Relaxed structures: RhAsI

In a sheet of RhAsI, a fraction x of the Rh atoms was replaced by Ir. Every composition used one cell of 12 atoms with 4 of these sites, and the atoms and the in-plane lattice relaxed.

A sheet of RhAsI, relaxed in PBEsol (GPAW):
12
Lattice="7.5516 0 0 -3.7758 6.5399 0 0 0 15.7946" pbc="T T F"
I 0 2.18 6.489
I 3.776 2.18 6.489
I -1.888 5.45 6.489
I 1.888 5.45 6.489
Rh 0 0 8.246
Rh 3.776 0 8.246
Rh -1.888 3.27 8.246
Rh 1.888 3.27 8.246
As 1.888 1.09 9.267
As 5.664 1.09 9.267
As 0 4.36 9.267
As 3.776 4.36 9.267

A sheet of IrRh3As4I4, relaxed in PBEsol (GPAW):
12
Lattice="7.5487 0 0 -3.7744 6.5374 0 0 0 15.8304" pbc="T T F"
I 0 2.175 6.508
I -1.891 5.45 6.508
I 1.891 5.45 6.508
I 3.774 2.179 6.553
Ir 0 0 8.274
Rh -1.866 3.281 8.29
Rh 1.866 3.281 8.29
Rh 0 6.513 8.29
As 1.884 1.088 9.301
As 5.665 1.088 9.301
As 0 4.358 9.348
As 3.774 4.362 9.301

A sheet of IrRhAs2I2, relaxed in PBEsol (GPAW):
12
Lattice="7.5517 0.0212 0 -3.7574 6.5081 0 0 0 15.8373" pbc="T T F"
I 0.027 2.185 6.507
I 3.791 2.189 6.516
I -1.852 5.439 6.507
I 1.912 5.443 6.516
Ir 0.033 0.019 8.279
Rh 1.859 3.242 8.308
Ir -1.846 3.273 8.279
Rh -0.02 6.497 8.308
As 5.654 1.095 9.24
As 3.776 4.349 9.24
As 1.879 1.085 9.408
As 0 4.339 9.408

A sheet of Ir3RhAs4I4, relaxed in PBEsol (GPAW):
12
Lattice="7.5401 0 0 -3.77 6.5299 0 0 0 15.8442" pbc="T T F"
I 0.014 2.185 6.499
I 3.756 2.185 6.499
I -1.885 5.442 6.55
I 1.885 5.425 6.499
Ir -1.885 3.307 8.29
Rh 1.885 3.265 8.318
Ir -3.734 6.509 8.29
Ir -0.036 6.509 8.29
As 5.655 1.088 9.159
As 1.885 1.094 9.39
As 0.005 4.35 9.39
As 3.765 4.35 9.39

A sheet of IrAsI, relaxed in PBEsol (GPAW):
12
Lattice="7.5539 0 0 -3.777 6.5419 0 0 0 15.8511" pbc="T T F"
I 0 2.181 6.523
I 3.777 2.181 6.523
I -1.888 5.452 6.523
I 1.888 5.452 6.523
Ir 0 0 8.294
Ir 3.777 0 8.294
Ir -1.888 3.271 8.294
Ir 1.888 3.271 8.294
As 1.888 1.09 9.335
As 5.665 1.09 9.335
As 0 4.361 9.335
As 3.777 4.361 9.335
